Relaxed structures: WMnFeAl

In WMnFeAl, every Al atom was replaced by Zn or Ga. Each began in the structure of WMnFeAl, and the atoms and the lattice relaxed within its symmetry.

WMnFeAl (F-43m), relaxed in AM05 (Quantum ESPRESSO):
{"group": "F-43m", "cell": {"a": 5.793}, "sites": [["Al", "4b", 0, 0, 0.5], ["Fe", "4d", 0.25, 0.25, 0.75], ["Mn", "4c", 0.25, 0.25, 0.25], ["W", "4a", 0, 0, 0]]}

WMnFeAl (F-43m), relaxed in OFR2 (VASP):
{"group": "F-43m", "cell": {"a": 5.802}, "sites": [["Al", "4b", 0, 0, 0.5], ["Fe", "4d", 0.25, 0.25, 0.75], ["Mn", "4c", 0.25, 0.25, 0.25], ["W", "4a", 0, 0, 0]]}

WMnFeAl (F-43m), relaxed in WC (SIESTA):
{"group": "F-43m", "cell": {"a": 5.826}, "sites": [["Al", "4b", 0, 0, 0.5], ["Fe", "4d", 0.25, 0.25, 0.75], ["Mn", "4c", 0.25, 0.25, 0.25], ["W", "4a", 0, 0, 0]]}

WMnFeZn (F-43m), spin-polarized, relaxed in AM05 (Quantum ESPRESSO):
{"group": "F-43m", "cell": {"a": 5.787}, "sites": [["Fe", "4d", 0.25, 0.25, 0.75], ["Mn", "4c", 0.25, 0.25, 0.25], ["W", "4a", 0, 0, 0], ["Zn", "4b", 0, 0, 0.5]]}

WMnFeZn (F-43m), spin-polarized, relaxed in r2SCAN (VASP) (doubtful):
{"group": "F-43m", "cell": {"a": 6.021}, "sites": [["Fe", "4d", 0.25, 0.25, 0.75], ["Mn", "4c", 0.25, 0.25, 0.25], ["W", "4a", 0, 0, 0], ["Zn", "4b", 0, 0, 0.5]]}

WMnFeZn (F-43m), spin-polarized, relaxed in OFR2 (VASP):
{"group": "F-43m", "cell": {"a": 5.805}, "sites": [["Fe", "4d", 0.25, 0.25, 0.75], ["Mn", "4c", 0.25, 0.25, 0.25], ["W", "4a", 0, 0, 0], ["Zn", "4b", 0, 0, 0.5]]}

WMnFeZn (F-43m), spin-polarized, relaxed in WC (SIESTA):
{"group": "F-43m", "cell": {"a": 5.816}, "sites": [["Fe", "4d", 0.25, 0.25, 0.75], ["Mn", "4c", 0.25, 0.25, 0.25], ["W", "4a", 0, 0, 0], ["Zn", "4b", 0, 0, 0.5]]}

WMnFeGa (F-43m), relaxed in AM05 (Quantum ESPRESSO):
{"group": "F-43m", "cell": {"a": 5.793}, "sites": [["Fe", "4d", 0.25, 0.25, 0.75], ["Ga", "4b", 0, 0, 0.5], ["Mn", "4c", 0.25, 0.25, 0.25], ["W", "4a", 0, 0, 0]]}

WMnFeGa (F-43m), relaxed in OFR2 (VASP):
{"group": "F-43m", "cell": {"a": 5.803}, "sites": [["Fe", "4d", 0.25, 0.25, 0.75], ["Ga", "4b", 0, 0, 0.5], ["Mn", "4c", 0.25, 0.25, 0.25], ["W", "4a", 0, 0, 0]]}

WMnFeGa (F-43m), relaxed in WC (SIESTA):
{"group": "F-43m", "cell": {"a": 5.833}, "sites": [["Fe", "4d", 0.25, 0.25, 0.75], ["Ga", "4b", 0, 0, 0.5], ["Mn", "4c", 0.25, 0.25, 0.25], ["W", "4a", 0, 0, 0]]}

WMnFeZn (F-43m), held on the lattice of WMnFeAl, spin-polarized, relaxed in PBEsol (VASP):
{"group": "F-43m", "cell": {"a": 5.8}, "sites": [["Fe", "4d", 0.25, 0.25, 0.75], ["Mn", "4c", 0.25, 0.25, 0.25], ["W", "4a", 0, 0, 0], ["Zn", "4b", 0, 0, 0.5]]}

WMnFeZn (F-43m), held on the lattice of WMnFeAl, spin-polarized, relaxed in AM05 (Quantum ESPRESSO):
{"group": "F-43m", "cell": {"a": 5.793}, "sites": [["Fe", "4d", 0.25, 0.25, 0.75], ["Mn", "4c", 0.25, 0.25, 0.25], ["W", "4a", 0, 0, 0], ["Zn", "4b", 0, 0, 0.5]]}

WMnFeZn (F-43m), held on the lattice of WMnFeAl, spin-polarized, relaxed in r2SCAN (VASP) (doubtful):
{"group": "F-43m", "cell": {"a": 5.82}, "sites": [["Fe", "4d", 0.25, 0.25, 0.75], ["Mn", "4c", 0.25, 0.25, 0.25], ["W", "4a", 0, 0, 0], ["Zn", "4b", 0, 0, 0.5]]}

WMnFeZn (F-43m), held on the lattice of WMnFeAl, spin-polarized, relaxed in OFR2 (VASP):
{"group": "F-43m", "cell": {"a": 5.802}, "sites": [["Fe", "4d", 0.25, 0.25, 0.75], ["Mn", "4c", 0.25, 0.25, 0.25], ["W", "4a", 0, 0, 0], ["Zn", "4b", 0, 0, 0.5]]}

WMnFeZn (F-43m), held on the lattice of WMnFeAl, spin-polarized, relaxed in WC (SIESTA):
{"group": "F-43m", "cell": {"a": 5.826}, "sites": [["Fe", "4d", 0.25, 0.25, 0.75], ["Mn", "4c", 0.25, 0.25, 0.25], ["W", "4a", 0, 0, 0], ["Zn", "4b", 0, 0, 0.5]]}
